Relaxed structures: GeSi5

Biaxial strain was applied to GeSi5 in the (0001) plane. Positive strain is tensile. Indices refer to the conventional cell of the ordered crystal (P3m1). On the cubic axes of the simpler crystal in which Si and Ge aren't told apart, (0001) is of the type {111}. The atoms and the rest of the lattice relaxed, so that the only stress is the imposed one.

GeSi5 (P3m1), relaxed in SCAN+rVV10 (VASP):
{"group": "P3m1", "cell": {"a": 3.857, "c": 9.44}, "sites": [["Ge", "1a", 0, 0, 0.5], ["Si", "1a", 0, 0, 0.7538], ["Si", "1b", "1/3", "2/3", 0.1648], ["Si", "1b", "1/3", "2/3", 0.4129], ["Si", "1c", "2/3", "1/3", 0.0835], ["Si", "1c", "2/3", "1/3", 0.835]]}

GeSi5 (P3m1), -0.75% biaxial strain in the (0001) plane, relaxed in r2SCAN (VASP):
{"group": "P3m1", "cell": {"a": 3.842, "c": 9.505}, "sites": [["Ge", "1a", 0, 0, 0.5004], ["Si", "1a", 0, 0, 0.7529], ["Si", "1b", "1/3", "2/3", 0.1657], ["Si", "1b", "1/3", "2/3", 0.4128], ["Si", "1c", "2/3", "1/3", 0.083], ["Si", "1c", "2/3", "1/3", 0.8351]]}

GeSi5 (P3m1), -0.75% biaxial strain in the (0001) plane, relaxed in PBEsol (Quantum ESPRESSO):
{"group": "P3m1", "cell": {"a": 3.837, "c": 9.495}, "sites": [["Ge", "1a", 0, 0, 0.5005], ["Si", "1a", 0, 0, 0.7529], ["Si", "1b", "1/3", "2/3", 0.1657], ["Si", "1b", "1/3", "2/3", 0.4127], ["Si", "1c", "2/3", "1/3", 0.083], ["Si", "1c", "2/3", "1/3", 0.8352]]}

GeSi5 (P3m1), -0.75% biaxial strain in the (0001) plane, relaxed in LDA (GPAW):
{"group": "P3m1", "cell": {"a": 3.82, "c": 9.452}, "sites": [["Ge", "1a", 0, 0, 0.5005], ["Si", "1a", 0, 0, 0.7531], ["Si", "1b", "1/3", "2/3", 0.1656], ["Si", "1b", "1/3", "2/3", 0.4125], ["Si", "1c", "2/3", "1/3", 0.083], ["Si", "1c", "2/3", "1/3", 0.8352]]}

GeSi5 (P3m1), -0.75% biaxial strain in the (0001) plane, relaxed in SCAN+rVV10 (VASP):
{"group": "P3m1", "cell": {"a": 3.828, "c": 9.468}, "sites": [["Ge", "1a", 0, 0, 0.5005], ["Si", "1a", 0, 0, 0.7533], ["Si", "1b", "1/3", "2/3", 0.1653], ["Si", "1b", "1/3", "2/3", 0.4125], ["Si", "1c", "2/3", "1/3", 0.083], ["Si", "1c", "2/3", "1/3", 0.8354]]}

GeSi5 (P3m1), -1.5% biaxial strain in the (0001) plane, relaxed in r2SCAN (VASP):
{"group": "P3m1", "cell": {"a": 3.813, "c": 9.534}, "sites": [["Ge", "1a", 0, 0, 0.5009], ["Si", "1a", 0, 0, 0.7524], ["Si", "1b", "1/3", "2/3", 0.1662], ["Si", "1b", "1/3", "2/3", 0.4123], ["Si", "1c", "2/3", "1/3", 0.0826], ["Si", "1c", "2/3", "1/3", 0.8356]]}

GeSi5 (P3m1), -1.5% biaxial strain in the (0001) plane, relaxed in PBEsol (Quantum ESPRESSO):
{"group": "P3m1", "cell": {"a": 3.808, "c": 9.528}, "sites": [["Ge", "1a", 0, 0, 0.501], ["Si", "1a", 0, 0, 0.7524], ["Si", "1b", "1/3", "2/3", 0.1662], ["Si", "1b", "1/3", "2/3", 0.4122], ["Si", "1c", "2/3", "1/3", 0.0825], ["Si", "1c", "2/3", "1/3", 0.8357]]}

GeSi5 (P3m1), -1.5% biaxial strain in the (0001) plane, relaxed in LDA (GPAW):
{"group": "P3m1", "cell": {"a": 3.791, "c": 9.485}, "sites": [["Ge", "1a", 0, 0, 0.5011], ["Si", "1a", 0, 0, 0.7525], ["Si", "1b", "1/3", "2/3", 0.1661], ["Si", "1b", "1/3", "2/3", 0.412], ["Si", "1c", "2/3", "1/3", 0.0825], ["Si", "1c", "2/3", "1/3", 0.8357]]}

GeSi5 (P3m1), -1.5% biaxial strain in the (0001) plane, relaxed in SCAN+rVV10 (VASP):
{"group": "P3m1", "cell": {"a": 3.799, "c": 9.497}, "sites": [["Ge", "1a", 0, 0, 0.5011], ["Si", "1a", 0, 0, 0.7527], ["Si", "1b", "1/3", "2/3", 0.1658], ["Si", "1b", "1/3", "2/3", 0.4122], ["Si", "1c", "2/3", "1/3", 0.0824], ["Si", "1c", "2/3", "1/3", 0.8358]]}

GeSi5 (P3m1), -2.25% biaxial strain in the (0001) plane, relaxed in r2SCAN (VASP):
{"group": "P3m1", "cell": {"a": 3.784, "c": 9.564}, "sites": [["Ge", "1a", 0, 0, 0.5014], ["Si", "1a", 0, 0, 0.7519], ["Si", "1b", "1/3", "2/3", 0.1667], ["Si", "1b", "1/3", "2/3", 0.4119], ["Si", "1c", "2/3", "1/3", 0.0821], ["Si", "1c", "2/3", "1/3", 0.836]]}

GeSi5 (P3m1), -2.25% biaxial strain in the (0001) plane, relaxed in PBEsol (Quantum ESPRESSO):
{"group": "P3m1", "cell": {"a": 3.779, "c": 9.563}, "sites": [["Ge", "1a", 0, 0, 0.5016], ["Si", "1a", 0, 0, 0.7518], ["Si", "1b", "1/3", "2/3", 0.1667], ["Si", "1b", "1/3", "2/3", 0.4117], ["Si", "1c", "2/3", "1/3", 0.0819], ["Si", "1c", "2/3", "1/3", 0.8362]]}

GeSi5 (P3m1), -2.25% biaxial strain in the (0001) plane, relaxed in LDA (GPAW):
{"group": "P3m1", "cell": {"a": 3.762, "c": 9.52}, "sites": [["Ge", "1a", 0, 0, 0.5017], ["Si", "1a", 0, 0, 0.752], ["Si", "1b", "1/3", "2/3", 0.1666], ["Si", "1b", "1/3", "2/3", 0.4115], ["Si", "1c", "2/3", "1/3", 0.0819], ["Si", "1c", "2/3", "1/3", 0.8362]]}

GeSi5 (P3m1), -2.25% biaxial strain in the (0001) plane, relaxed in SCAN+rVV10 (VASP):
{"group": "P3m1", "cell": {"a": 3.77, "c": 9.53}, "sites": [["Ge", "1a", 0, 0, 0.5017], ["Si", "1a", 0, 0, 0.7521], ["Si", "1b", "1/3", "2/3", 0.1664], ["Si", "1b", "1/3", "2/3", 0.4118], ["Si", "1c", "2/3", "1/3", 0.0818], ["Si", "1c", "2/3", "1/3", 0.8362]]}

GeSi5 (P3m1), -2.25% biaxial strain in the (0001) plane, other dimensions held, relaxed in r2SCAN (VASP):
{"group": "P3m1", "cell": {"a": 3.784, "c": 9.477}, "sites": [["Ge", "1a", 0, 0, 0.5011], ["Si", "1a", 0, 0, 0.7523], ["Si", "1b", "1/3", "2/3", 0.1663], ["Si", "1b", "1/3", "2/3", 0.4123], ["Si", "1c", "2/3", "1/3", 0.0824], ["Si", "1c", "2/3", "1/3", 0.8356]]}

GeSi5 (P3m1), -2.25% biaxial strain in the (0001) plane, other dimensions held, relaxed in PBEsol (Quantum ESPRESSO):
{"group": "P3m1", "cell": {"a": 3.779, "c": 9.464}, "sites": [["Ge", "1a", 0, 0, 0.5012], ["Si", "1a", 0, 0, 0.7523], ["Si", "1b", "1/3", "2/3", 0.1662], ["Si", "1b", "1/3", "2/3", 0.4121], ["Si", "1c", "2/3", "1/3", 0.0824], ["Si", "1c", "2/3", "1/3", 0.8357]]}

GeSi5 (P3m1), -2.25% biaxial strain in the (0001) plane, other dimensions held, relaxed in LDA (GPAW):
{"group": "P3m1", "cell": {"a": 3.762, "c": 9.419}, "sites": [["Ge", "1a", 0, 0, 0.5013], ["Si", "1a", 0, 0, 0.7525], ["Si", "1b", "1/3", "2/3", 0.1661], ["Si", "1b", "1/3", "2/3", 0.412], ["Si", "1c", "2/3", "1/3", 0.0824], ["Si", "1c", "2/3", "1/3", 0.8357]]}

GeSi5 (P3m1), -2.25% biaxial strain in the (0001) plane, other dimensions held, relaxed in SCAN+rVV10 (VASP):
{"group": "P3m1", "cell": {"a": 3.77, "c": 9.44}, "sites": [["Ge", "1a", 0, 0, 0.5012], ["Si", "1a", 0, 0, 0.7524], ["Si", "1b", "1/3", "2/3", 0.1661], ["Si", "1b", "1/3", "2/3", 0.4122], ["Si", "1c", "2/3", "1/3", 0.0823], ["Si", "1c", "2/3", "1/3", 0.8358]]}
